Co2Ni3Cu2 (R3m)

The starting structure is that of Cu (Fm-3m), with 3/7 of the Cu replaced by Ni and 2/7 of the Cu replaced by Co in one ordered arrangement.

How was it computed?
The geometry is from PBE (420 eV cutoff) under symmetry constraints. Values from the machine-learned potential PET-OMat-S follow a separate relaxation.

Computing times, on virtual CPUs of a shared Intel Xeon (Granite Rapids) server
Method | k-points | One run
PBE | 17×17×17 | 2.7 min on 16 CPUs
PET-OMat-S | n/a | under 1 s on 1 CPU
One run is the wall time to compute the 7-atom cell from scratch, at fixed geometry with those k-points, plus any analysis of its bands, orbitals and charges, which differs between methods.

The density of states is a broadened average over interpolated bands, and can be 20% or more from the value at the Fermi level itself. The spins were started parallel, and another order may lie lower.

What does the calculation predict?
Property | Method and value
Formation energy (eV/atom) | PBE gives 0.027, PET-OMat-S gives 0.026
Spin moment per atom (μB) | PBE gives 0.73
Volume per atom (Å³) | PBE gives 11.17, PET-OMat-S gives 11.05
Bulk modulus (GPa) | PET-OMat-S gives 183
Density of states at E_F (states/eV per atom) | PBE gives 1.03

It has no band gap in PBE, and the states at the Fermi level are mainly Ni d and Co d.

What is known of its stability?
At 0 K, PET-OMat-S finds no imaginary vibration at the zone centre. In PBE it is unstable against its elements.

Where are the atoms?
{"space_group": "R3m (No. 160, hexagonal axes)", "abc_angstrom": [2.501, 2.501, 43.327], "angles": [90, 90, 120], "sites": [["Co", "3a", 0, 0, 0.9997], ["Co", "3a", 0, 0, 0.4268], ["Ni", "3a", 0, 0, 0.2866], ["Ni", "3a", 0, 0, 0.5729], ["Ni", "3a", 0, 0, 0.7135], ["Cu", "3a", 0, 0, 0.8582], ["Cu", "3a", 0, 0, 0.1423]]}